SrNi2Ag6In3 (P6/mmm)

The starting structure is that of BaIr2In9 (P6/mmm), with Ir replaced by Ni, the In on one of its sites replaced by Ag, and Ba replaced by Sr.

Method
VASP relaxed the atoms and the lattice in PBE, with PBE PAW potentials (Ni_pv, Sr_sv, Ag, In_d), a 520 eV cutoff, Gaussian smearing of 0.1 eV and 4×4×7 k-points along the computed cell's own vectors. The spins are collinear and spin–orbit coupling is left out, so no moment has an orbital part. An atom's moment is the part within a sphere round it, so the atoms' moments needn't add up to the cell's.

Computing times, on virtual CPUs of a shared Intel Xeon server
Method | k-points | Work | Runs | Total CPU time
PBE (VASP) | 4×4×7 | 1 cell of 12 atoms, relaxed | 7 | 4.9 h
A total includes any relaxation, mostly from another method's geometry, and further runs for band edges, spin states, other properties or references, whose cells and meshes can differ.

The PBE formation energy is against the pure elements, each relaxed by the same method, and has no fitted corrections. In a test on known compounds, such values lay typically 0.05 eV per atom from measured enthalpies, and over 0.18 in one case of ten. It doesn't show whether the crystal is stable against other compounds.

Structure
The crystal is hexagonal, P6/mmm (No. 191), with a = 8.493 Å, c = 4.076 Å. These and the sites are of the conventional cell, and the computed one has 12 atoms.

Element | Site | Position | Spin moment in PBE (μB)
Ni | 2c | 1/3, 2/3, 0 | 0.00
Sr | 1a | 0, 0, 0 | 0.00
Ag | 6m | 0.2044, 0.4088, 1/2 | 0.00
In | 3f | 0, 1/2, 0 | 0.00

Results
Net spin moment of the 12-atom cell: PBE gives 0.00 μB
Formation energy: PBE gives −0.031 eV/atom
Volume: PBE gives 21.22 Å³ per atom

In PBE the state given has no atom with a moment of 0.1 μB or more, and no gap or one of under 0.1 eV. Its spins started with sizes of 1.5 μB on Ni. The crystal was first relaxed from a start with parallel spins, and two other patterns of signs were then tried at that geometry. Both ended with much the same moments as the first. An order that wasn't tried may lie lower. The relaxation kept the symmetry of the atoms and their starting spins. Any distortions of under 0.02 Å were then averaged out.